Relaxed structures: CaLaIn4

A uniaxial stress strained CaLaIn4 along [100]. Positive strain is tensile. Indices refer to the conventional cell of the ordered crystal (Imm2). The atoms and the rest of the lattice relaxed, so that the only stress is the imposed one.

CaLaIn4 (Imm2), relaxed in PBEsol (our DFT code):
{"group": "Imm2", "cell": {"a": 4.79, "b": 7.511, "c": 8.97}, "sites": [["Ca", "2a", 0, 0, 0.0004], ["In", "4d", 0, 0.2054, 0.6044], ["In", "4d", 0, 0.3011, 0.2832], ["La", "2b", 0, 0.5, 0.8989]]}

CaLaIn4 (Imm2), relaxed in BEEF-vdW (VASP):
{"group": "Imm2", "cell": {"a": 4.911, "b": 7.644, "c": 9.314}, "sites": [["Ca", "2a", 0, 0, 0.0009], ["In", "4d", 0, 0.2062, 0.6043], ["In", "4d", 0, 0.2987, 0.2837], ["La", "2b", 0, 0.5, 0.8976]]}

CaLaIn4 (Imm2), relaxed in r2SCAN+D3(BJ)-ATM (our DFT code):
{"group": "Imm2", "cell": {"a": 4.795, "b": 7.609, "c": 9.042}, "sites": [["Ca", "2a", 0, 0, 0.0031], ["In", "4d", 0, 0.2042, 0.6039], ["In", "4d", 0, 0.3044, 0.2838], ["La", "2b", 0, 0.5, 0.896]]}

CaLaIn4 (Imm2), relaxed in HSE06 (our DFT code):
{"group": "Imm2", "cell": {"a": 4.844, "b": 7.657, "c": 9.054}, "sites": [["Ca", "2a", 0, 0, 0.0021], ["In", "4d", 0, 0.2049, 0.6042], ["In", "4d", 0, 0.3034, 0.2827], ["La", "2b", 0, 0.5, 0.8986]]}

CaLaIn4 (Imm2), -1% uniaxial strain along [100], relaxed in r2SCAN (our DFT code):
{"group": "Imm2", "cell": {"a": 4.766, "b": 7.67, "c": 9.134}, "sites": [["Ca", "2a", 0, 0, 0.005], ["In", "4d", 0, 0.2028, 0.6035], ["In", "4d", 0, 0.3055, 0.2845], ["La", "2b", 0, 0.5, 0.8935]]}

CaLaIn4 (Imm2), -1% uniaxial strain along [100], relaxed in PBEsol (our DFT code):
{"group": "Imm2", "cell": {"a": 4.742, "b": 7.529, "c": 9.014}, "sites": [["Ca", "2a", 0, 0, 0.0023], ["In", "4d", 0, 0.2044, 0.6039], ["In", "4d", 0, 0.3022, 0.2839], ["La", "2b", 0, 0.5, 0.8965]]}

CaLaIn4 (Imm2), -1% uniaxial strain along [100], relaxed in BEEF-vdW (VASP):
{"group": "Imm2", "cell": {"a": 4.862, "b": 7.665, "c": 9.352}, "sites": [["Ca", "2a", 0, 0, 0.0023], ["In", "4d", 0, 0.2055, 0.6038], ["In", "4d", 0, 0.2997, 0.2842], ["La", "2b", 0, 0.5, 0.8961]]}

CaLaIn4 (Imm2), -1% uniaxial strain along [100], relaxed in r2SCAN+D3(BJ)-ATM (our DFT code):
{"group": "Imm2", "cell": {"a": 4.747, "b": 7.624, "c": 9.085}, "sites": [["Ca", "2a", 0, 0, 0.0047], ["In", "4d", 0, 0.2034, 0.6035], ["In", "4d", 0, 0.3052, 0.2845], ["La", "2b", 0, 0.5, 0.8938]]}

CaLaIn4 (Imm2), -1% uniaxial strain along [100], relaxed in HSE06 (our DFT code):
{"group": "Imm2", "cell": {"a": 4.796, "b": 7.668, "c": 9.106}, "sites": [["Ca", "2a", 0, 0, 0.0039], ["In", "4d", 0, 0.2038, 0.6038], ["In", "4d", 0, 0.3044, 0.2835], ["La", "2b", 0, 0.5, 0.896]]}

CaLaIn4 (Imm2), -2% uniaxial strain along [100], relaxed in r2SCAN (our DFT code):
{"group": "Imm2", "cell": {"a": 4.718, "b": 7.684, "c": 9.181}, "sites": [["Ca", "2a", 0, 0, 0.0065], ["In", "4d", 0, 0.202, 0.6031], ["In", "4d", 0, 0.3063, 0.2853], ["La", "2b", 0, 0.5, 0.8913]]}

CaLaIn4 (Imm2), -2% uniaxial strain along [100], relaxed in PBEsol (our DFT code):
{"group": "Imm2", "cell": {"a": 4.694, "b": 7.546, "c": 9.06}, "sites": [["Ca", "2a", 0, 0, 0.0042], ["In", "4d", 0, 0.2034, 0.6034], ["In", "4d", 0, 0.3032, 0.2847], ["La", "2b", 0, 0.5, 0.894]]}

CaLaIn4 (Imm2), -2% uniaxial strain along [100], relaxed in BEEF-vdW (VASP):
{"group": "Imm2", "cell": {"a": 4.813, "b": 7.685, "c": 9.392}, "sites": [["Ca", "2a", 0, 0, 0.0035], ["In", "4d", 0, 0.205, 0.6033], ["In", "4d", 0, 0.3006, 0.2848], ["La", "2b", 0, 0.5, 0.8949]]}

CaLaIn4 (Imm2), -2% uniaxial strain along [100], relaxed in r2SCAN+D3(BJ)-ATM (our DFT code):
{"group": "Imm2", "cell": {"a": 4.699, "b": 7.64, "c": 9.13}, "sites": [["Ca", "2a", 0, 0, 0.0062], ["In", "4d", 0, 0.2025, 0.6031], ["In", "4d", 0, 0.306, 0.2852], ["La", "2b", 0, 0.5, 0.8916]]}

CaLaIn4 (Imm2), -2% uniaxial strain along [100], relaxed in HSE06 (our DFT code):
{"group": "Imm2", "cell": {"a": 4.748, "b": 7.681, "c": 9.151}, "sites": [["Ca", "2a", 0, 0, 0.0054], ["In", "4d", 0, 0.2028, 0.6034], ["In", "4d", 0, 0.3052, 0.2843], ["La", "2b", 0, 0.5, 0.8936]]}

CaLaIn4 (Imm2), -3% uniaxial strain along [100], relaxed in r2SCAN (our DFT code):
{"group": "Imm2", "cell": {"a": 4.67, "b": 7.701, "c": 9.228}, "sites": [["Ca", "2a", 0, 0, 0.008], ["In", "4d", 0, 0.2011, 0.6027], ["In", "4d", 0, 0.3071, 0.2861], ["La", "2b", 0, 0.5, 0.889]]}

CaLaIn4 (Imm2), -3% uniaxial strain along [100], relaxed in PBEsol (our DFT code):
{"group": "Imm2", "cell": {"a": 4.646, "b": 7.567, "c": 9.106}, "sites": [["Ca", "2a", 0, 0, 0.0062], ["In", "4d", 0, 0.2022, 0.6029], ["In", "4d", 0, 0.3043, 0.2856], ["La", "2b", 0, 0.5, 0.8914]]}

CaLaIn4 (Imm2), -3% uniaxial strain along [100], relaxed in BEEF-vdW (VASP):
{"group": "Imm2", "cell": {"a": 4.764, "b": 7.71, "c": 9.435}, "sites": [["Ca", "2a", 0, 0, 0.0053], ["In", "4d", 0, 0.204, 0.6027], ["In", "4d", 0, 0.3019, 0.2856], ["La", "2b", 0, 0.5, 0.8926]]}

CaLaIn4 (Imm2), -3% uniaxial strain along [100], relaxed in r2SCAN+D3(BJ)-ATM (our DFT code):
{"group": "Imm2", "cell": {"a": 4.651, "b": 7.657, "c": 9.178}, "sites": [["Ca", "2a", 0, 0, 0.0079], ["In", "4d", 0, 0.2014, 0.6027], ["In", "4d", 0, 0.3068, 0.2861], ["La", "2b", 0, 0.5, 0.8891]]}

CaLaIn4 (Imm2), -3% uniaxial strain along [100], relaxed in HSE06 (our DFT code):
{"group": "Imm2", "cell": {"a": 4.699, "b": 7.697, "c": 9.195}, "sites": [["Ca", "2a", 0, 0, 0.0069], ["In", "4d", 0, 0.2018, 0.603], ["In", "4d", 0, 0.3061, 0.2852], ["La", "2b", 0, 0.5, 0.8913]]}

CaLaIn4 (Imm2), -3% uniaxial strain along [100], other dimensions held, relaxed in r2SCAN (our DFT code):
{"group": "Imm2", "cell": {"a": 4.67, "b": 7.655, "c": 9.086}, "sites": [["Ca", "2a", 0, 0, 0.0067], ["In", "4d", 0, 0.2022, 0.6029], ["In", "4d", 0, 0.3067, 0.2856], ["La", "2b", 0, 0.5, 0.8909]]}

CaLaIn4 (Imm2), -3% uniaxial strain along [100], other dimensions held, relaxed in PBEsol (our DFT code):
{"group": "Imm2", "cell": {"a": 4.646, "b": 7.511, "c": 8.969}, "sites": [["Ca", "2a", 0, 0, 0.0044], ["In", "4d", 0, 0.2036, 0.6032], ["In", "4d", 0, 0.3037, 0.285], ["La", "2b", 0, 0.5, 0.8936]]}

CaLaIn4 (Imm2), -3% uniaxial strain along [100], other dimensions held, relaxed in BEEF-vdW (VASP):
{"group": "Imm2", "cell": {"a": 4.764, "b": 7.645, "c": 9.312}, "sites": [["Ca", "2a", 0, 0, 0.0039], ["In", "4d", 0, 0.2051, 0.6031], ["In", "4d", 0, 0.3012, 0.285], ["La", "2b", 0, 0.5, 0.8943]]}

CaLaIn4 (Imm2), -3% uniaxial strain along [100], other dimensions held, relaxed in r2SCAN+D3(BJ)-ATM (our DFT code):
{"group": "Imm2", "cell": {"a": 4.651, "b": 7.61, "c": 9.042}, "sites": [["Ca", "2a", 0, 0, 0.0064], ["In", "4d", 0, 0.2027, 0.6029], ["In", "4d", 0, 0.3065, 0.2855], ["La", "2b", 0, 0.5, 0.8912]]}

CaLaIn4 (Imm2), -3% uniaxial strain along [100], other dimensions held, relaxed in HSE06 (our DFT code):
{"group": "Imm2", "cell": {"a": 4.699, "b": 7.656, "c": 9.055}, "sites": [["Ca", "2a", 0, 0, 0.0055], ["In", "4d", 0, 0.203, 0.6032], ["In", "4d", 0, 0.3057, 0.2846], ["La", "2b", 0, 0.5, 0.8934]]}
